Relaxed structures: GdOBr

In GdOBr, one Br atom in 8 was replaced by S, Cl or Se. All runs used one cell of 24 atoms, in which the atoms and the lattice relaxed.

GdOBr (P4/nmm), spin-polarized, relaxed in PBE (VASP):
{"group": "P4/nmm", "origin": 2, "cell": {"a": 3.9, "c": 9.137}, "sites": [["Br", "2c", 0.25, 0.25, 0.3101], ["Gd", "2c", 0.25, 0.25, 0.8717], ["O", "2a", 0.25, 0.75, 0]]}

S substituting for Br in GdOBr (P4/nmm), 1 in 8, spin-polarized, relaxed in PBE (VASP):
{"group": "I4mm", "cell": {"a": 7.805, "c": 17.937}, "sites": [["Br", "2a", 0, 0, 0.0913], ["Br", "4b", 0, 0.5, 0.0911], ["Br", "8c", 0.249, 0.249, 0.4073], ["Gd", "2a", 0, 0, 0.3134], ["Gd", "2a", 0, 0, 0.8153], ["Gd", "4b", 0, 0.5, 0.3144], ["Gd", "8c", 0.2496, 0.2496, 0.6832], ["O", "8d", 0, 0.2496, 0.7499], ["O", "8d", 0, 0.2507, 0.2489], ["S", "2a", 0, 0, 0.612]]}

Cl substituting for Br in GdOBr (P4/nmm), 1 in 8, spin-polarized, relaxed in PBE (VASP):
{"group": "I4mm", "cell": {"a": 7.786, "c": 18.282}, "sites": [["Br", "2a", 0, 0, 0.0945], ["Br", "4b", 0, 0.5, 0.094], ["Br", "8c", 0.2494, 0.2494, 0.4048], ["Cl", "2a", 0, 0, 0.6056], ["Gd", "2a", 0, 0, 0.3132], ["Gd", "2a", 0, 0, 0.8141], ["Gd", "4b", 0, 0.5, 0.314], ["Gd", "8c", 0.2492, 0.2492, 0.6852], ["O", "8d", 0, 0.2502, 0.75], ["O", "8d", 0, 0.2503, 0.2491]]}

Se substituting for Br in GdOBr (P4/nmm), 1 in 8, spin-polarized, relaxed in PBE (VASP):
{"group": "I4mm", "cell": {"a": 7.825, "c": 17.924}, "sites": [["Br", "2a", 0, 0, 0.0919], ["Br", "4b", 0, 0.5, 0.0922], ["Br", "8c", 0.2492, 0.2492, 0.4075], ["Gd", "2a", 0, 0, 0.3143], ["Gd", "2a", 0, 0, 0.8148], ["Gd", "4b", 0, 0.5, 0.3144], ["Gd", "8c", 0.2493, 0.2493, 0.1838], ["O", "8d", 0, 0.2494, 0.7496], ["O", "8d", 0, 0.2503, 0.2497], ["Se", "2a", 0, 0, 0.603]]}
